Relaxed structures: CoAg

A uniaxial stress strained CoAg along [11-20]. Positive strain is tensile. The atoms and the rest of the lattice relaxed, so that the only stress is the imposed one.

CoAg (P-6m2), -1.2% uniaxial strain along [11-20], spin-polarized, relaxed in LDA (VASP):
{"group": "Amm2", "cell": {"a": 4.401, "b": 2.61, "c": 4.604}, "sites": [["Ag", "2b", 0.5, 0, 0.6694], ["Co", "2a", 0, 0, 0.9973]]}

CoAg (P-6m2), -2.4% uniaxial strain along [11-20], spin-polarized, relaxed in LDA (VASP):
{"group": "Amm2", "cell": {"a": 4.41, "b": 2.578, "c": 4.633}, "sites": [["Ag", "2b", 0.5, 0, 0.6716], ["Co", "2a", 0, 0, 0.995]]}

CoAg (P-6m2), -3.6% uniaxial strain along [11-20], spin-polarized, relaxed in LDA (VASP):
{"group": "Amm2", "cell": {"a": 4.42, "b": 2.546, "c": 4.66}, "sites": [["Ag", "2b", 0.5, 0, 0.6737], ["Co", "2a", 0, 0, 0.993]]}

CoAg (P-6m2), -3.6% uniaxial strain along [11-20], other dimensions held, spin-polarized, relaxed in LDA (VASP):
{"group": "Amm2", "cell": {"a": 4.392, "b": 2.546, "c": 4.575}, "sites": [["Ag", "2b", 0.5, 0, 0.6717], ["Co", "2a", 0, 0, 0.995]]}
